Tetragonal HfTiN2S from first principles

This crystal was built from HfTiN2O (Cm) by replacing O by S.

How was it computed?
We optimised the atoms and lattice with plane-wave HSE06 in our DFT code, keeping the symmetry. For comparison we relaxed it with r2SCAN (our DFT code), the hybrid LC-ωPBE+SOC (our DFT code) and the machine-learned potential PET-OMAD-S.

Computing times, on virtual CPUs of a shared AMD EPYC server
Method | k-points | One run
HSE06 (our DFT code) | 6×6×6 | 72 s on 2 CPUs
r2SCAN (our DFT code) | 6×6×6 | 23 s on 1 CPU
MS0 (VASP) | 6×6×6 | not given
GLLB-SC (GPAW) | 6×6×6 | not given
LC-ωPBE+SOC (our DFT code) | 4×4×4 | 3.6 min on 2 CPUs
PET-OMAD-S | n/a | under 1 s on 1 CPU
PBEsol+DMFT (w2dynamics) | 12×12×12 | not given
One run is the wall time to compute the 5-atom cell from scratch, at fixed geometry with those k-points, plus any analysis of its bands, orbitals and charges, which differs between methods. Semilocal runs correct the energies, forces and stresses of LC-ωPBE+SOC (our DFT code) for a coarse k-mesh, and a single run's time leaves them out. DMFT's k-points and times are for primitive cells, which can have fewer atoms, and one run covers its bands and all the iterations of its loop.

The formation energy's elemental references include the S8 molecule. LC-ωPBE is a long-range-corrected hybrid that was made for molecules, and leaves out a solid's screening. LC-ωPBE typically makes a semiconductor's gap 4.5 eV too wide.

What does the calculation predict?
Property | Method and value
Band gap (eV) | HSE06 gives 1.72, r2SCAN gives 1.05, LC-ωPBE+SOC gives 6.50
Formation energy (eV/atom) | HSE06 gives −1.556, r2SCAN gives −1.662, PET-OMAD-S gives −1.524
Volume per atom (Å³) | HSE06 gives 18.21, r2SCAN gives 18.31, LC-ωPBE+SOC gives 17.94, PET-OMAD-S gives 17.97
Bulk modulus (GPa) | PET-OMAD-S gives 131
Harmonic-mean hole mass (m_e) | r2SCAN gives 0.59
Shear modulus (GPa) | PET-OMAD-S gives 24

In HSE06 the gap is direct. Dynamical mean-field theory (PBEsol+DMFT in w2dynamics; U = 4.6 eV and J = 0.57 eV on Ti d; a static U of 6 eV on N p and 3 eV on S p) describes the paramagnet at 600 K. Such results depend on U and J, and a gap is typically 0.6 eV off. The paramagnet is an insulator, whose states are 5% Ti d just below the gap and 70% just above. It has a gap of about 1.5 eV and no large unscreened d moment.

What is known of its stability?
At 0 K, HSE06 finds no imaginary vibration at the zone centre, though LC-ωPBE+SOC finds almost no stiffness against one strain.

Where are the atoms?
data_HfTiN2S
_symmetry_space_group_name_H-M 'I4mm'
_symmetry_Int_Tables_number 107
_cell_length_a 3.872
_cell_length_b 3.872
_cell_length_c 12.143
_cell_angle_alpha 90
_cell_angle_beta 90
_cell_angle_gamma 90
loop_
_atom_site_label
_atom_site_fract_x
_atom_site_fract_y
_atom_site_fract_z
N1 0 0.5 0.0697
S1 0 0 0.805
Ti1 0 0 0.6216
Hf1 0 0 0.0033

Hf has 4 N at 2.10 and 1 S at 2.41 Å; Ti has 4 N at 2.04 and 1 S at 2.23 Å.